Relaxed structures: TlSbO3

One point defect at a time was put into TlSbO3: O vacancy; Tl vacancy; Sb interstitial. The perfect cell has 30 atoms. Its lattice was held, and the atoms relaxed.

TlSbO3 (R-3), relaxed in r2SCAN:
{"group": "R-3", "cell": {"a": 5.331, "c": 22.298}, "sites": [["O", "18f", 0, 0.3811, 0.9503], ["Sb", "6c", 0, 0, 0.3334], ["Tl", "6c", 0, 0, 0.1182]]}

TlSbO3 (R-3), relaxed in PBEsol:
{"group": "R-3", "cell": {"a": 5.352, "c": 21.74}, "sites": [["O", "18f", 0.0001, 0.3818, 0.9485], ["Sb", "6c", 0, 0, 0.3334], ["Tl", "6c", 0, 0, 0.1201]]}

A neutral O vacancy in TlSbO3 (R-3), 30-atom cell, relaxed in r2SCAN:
29
Lattice="0 3.0778 -7.4326 0 9.2333 0 7.9963 -4.6167 0" pbc="T T T"
Sb 2.678 1.625 -7.377
Sb 2.661 4.503 -7.428
O 3.639 5.904 -6.384
O 3.651 9.453 -6.36
O 6.341 1.319 -6.344
O 0.995 4.835 -6.3
O 6.341 4.844 -6.346
O 0.652 7.7 -6.341
O 5.915 7.69 -6.341
O 0.999 10.556 -6.284
O 3.386 3.068 -6.132
Tl 7.94 -1.525 -4.789
Tl 5.416 3.091 -4.751
Tl 2.69 7.66 -4.836
Tl 5.406 0.003 -2.66
Tl 2.613 4.616 -2.616
Tl 0.009 9.227 -2.58
O 6.969 -2.865 -1.117
O 4.324 -1.714 -1.107
O 7.404 0.008 -1.12
O 4.334 1.722 -1.137
O 1.628 2.779 -1.132
O 6.976 2.877 -1.111
O 4.685 4.62 -1.14
O 1.636 6.485 -1.122
Sb 0.009 3.068 -0.001
Sb 5.3 3.068 -0.028
Sb 0.009 6.176 0
Sb 5.309 6.162 -0.021

A neutral O vacancy in TlSbO3 (R-3), 30-atom cell, relaxed in PBEsol:
29
Lattice="0 3.0898 -7.2467 0 9.2695 0 8.0276 -4.6347 0" pbc="T T T"
Sb 8.015 4.688 -7.227
Sb 5.376 9.249 -7.238
Sb 2.731 1.48 -6.984
O 3.628 5.844 -6.297
O 1.008 4.905 -6.166
O 6.329 4.858 -6.176
O 5.965 7.676 -6.161
O 6.385 1.316 -6.129
O 0.631 7.766 -6.133
O 3.331 3.023 -5.951
O 3.736 9.366 -6.036
O 0.993 10.586 -6.004
Tl 2.671 7.467 -4.678
Tl 8 -1.398 -4.636
Tl 5.405 3.106 -4.604
Tl 5.393 -0.055 -2.627
Tl 2.64 4.672 -2.59
Tl 0.082 9.314 -2.542
O 4.389 1.792 -1.296
O 6.983 -2.823 -1.153
O 1.603 2.918 -1.201
O 4.714 4.67 -1.16
O 7.417 0.064 -1.132
O 7.043 2.937 -1.112
O 1.67 6.58 -1.058
O 4.297 -1.729 -0.992
Sb 2.621 1.4 -0.194
Sb 5.305 3.067 -0.084
Sb 0.01 3.129 -0.02

A neutral Tl vacancy in TlSbO3 (R-3), 30-atom cell, relaxed in r2SCAN:
29
Lattice="0 3.0778 -7.4326 0 9.2333 0 7.9963 -4.6167 0" pbc="T T T"
O 3.684 5.926 -6.355
O 6.347 1.323 -6.292
O 3.304 3.082 -6.298
O 1.016 4.833 -6.34
O 6.339 4.826 -6.297
O 0.633 7.694 -6.345
O 5.969 7.691 -6.333
O 3.684 9.46 -6.34
O 1.009 10.562 -6.329
Tl 0.002 3.077 -4.85
Tl 2.664 7.687 -4.895
Tl 5.346 3.091 -4.779
Tl 5.33 -0.013 -2.542
Tl 2.658 4.628 -2.517
O 6.956 -2.816 -1.116
O 4.321 -1.75 -1.108
O 2.078 -0.005 -1.122
O 7.348 0.002 -1.109
O 4.324 1.744 -1.121
O 6.958 2.819 -1.113
O 1.675 2.903 -1.084
O 4.644 4.618 -1.076
O 1.674 6.334 -1.069
Sb 5.352 -3.07 -0.01
Sb 7.98 -1.554 -0.013
Sb 2.662 -1.514 -0.007
Sb 2.662 1.515 -0.024
Sb 7.978 1.555 -0.009
Sb 5.349 3.068 -0.017

A neutral Tl vacancy in TlSbO3 (R-3), 30-atom cell, relaxed in PBEsol:
29
Lattice="0 3.0898 -7.2467 0 9.2695 0 8.0276 -4.6347 0" pbc="T T T"
O 3.699 5.945 -6.163
O 6.376 1.32 -6.092
O 3.31 3.096 -6.101
O 1.024 4.856 -6.146
O 6.365 4.85 -6.096
O 0.635 7.724 -6.148
O 5.986 7.721 -6.135
O 3.701 9.501 -6.144
O 1.014 10.602 -6.128
Tl 0 3.095 -4.694
Tl 2.682 7.717 -4.744
Tl 5.365 3.098 -4.613
Tl 5.352 -0.019 -2.516
Tl 2.665 4.65 -2.495
O 6.983 -2.823 -1.133
O 4.334 -1.762 -1.122
O 2.088 -0.008 -1.14
O 7.381 0.004 -1.119
O 4.34 1.754 -1.138
O 6.985 2.83 -1.126
O 1.677 2.908 -1.102
O 4.67 4.636 -1.092
O 1.676 6.366 -1.079
Sb 5.375 -3.082 -0.013
Sb 8.011 -1.56 -0.014
Sb 2.671 -1.519 -0.006
Sb 2.672 1.519 -0.031
Sb 8.008 1.563 -0.005
Sb 5.371 3.079 -0.018

A neutral Sb interstitial in TlSbO3 (R-3), 30-atom cell, relaxed in r2SCAN:
31
Lattice="0 3.0778 -7.4326 0 9.2333 0 7.9963 -4.6167 0" pbc="T T T"
Sb 5.373 -0.043 -7.383
Sb 0.019 9.197 -7.365
Sb 5.171 6.008 -7.32
O 3.472 3.06 -6.458
O 6.4 1.327 -6.392
O 0.811 4.648 -6.437
O 0.741 7.602 -6.376
O 3.699 9.52 -6.355
O 1.082 10.562 -6.31
O 6.437 4.763 -6.151
O 5.872 7.65 -6.232
O 3.546 5.87 -5.992
Sb 2.428 4.368 -5.408
Tl 5.52 2.865 -4.784
Tl 2.612 8.028 -4.774
Tl 7.63 -2.049 -4.636
Tl 5.574 -0.144 -2.682
Tl 7.676 4.322 -2.615
Tl 3.24 5.47 -2.621
Sb 2.587 1.533 -2.248
O 4.318 1.728 -1.358
O 1.95 -0.102 -1.311
O 1.631 2.955 -1.307
O 6.97 -2.896 -1.157
O 4.327 -1.82 -1.164
O 7.357 -0.012 -1.068
O 1.64 6.392 -1.082
O 6.934 2.784 -0.974
O 4.716 4.584 -1.036
Sb 2.68 -1.468 -0.063
Sb 0.083 3.013 -0.101

A neutral Sb interstitial in TlSbO3 (R-3), 30-atom cell, relaxed in PBEsol:
31
Lattice="0 3.0898 -7.2467 0 9.2695 0 8.0276 -4.6347 0" pbc="T T T"
Sb 5.4 -0.044 -7.2
Sb 0.016 9.241 -7.161
Sb 5.189 6.026 -7.132
O 3.55 3.08 -6.345
O 6.418 1.335 -6.193
O 0.791 4.674 -6.213
O 0.741 7.641 -6.162
O 3.715 9.556 -6.169
O 1.102 10.611 -6.108
O 5.876 7.679 -6.029
O 6.467 4.799 -5.935
O 3.55 5.875 -5.789
Sb 2.451 4.328 -5.249
Tl 5.524 2.891 -4.619
Tl 2.645 8.023 -4.615
Tl 7.679 -2.021 -4.477
Tl 5.575 -0.137 -2.656
Tl 7.714 4.351 -2.59
Tl 3.221 5.46 -2.559
Sb 2.579 1.54 -2.253
O 4.336 1.746 -1.403
O 1.932 -0.102 -1.31
O 1.649 2.986 -1.296
O 7.004 -2.901 -1.163
O 4.336 -1.856 -1.201
O 7.385 -0.004 -1.063
O 4.759 4.6 -1.057
O 1.632 6.42 -1.089
O 6.961 2.793 -0.976
Sb 2.696 -1.482 -0.074
Sb 0.083 3.034 -0.09
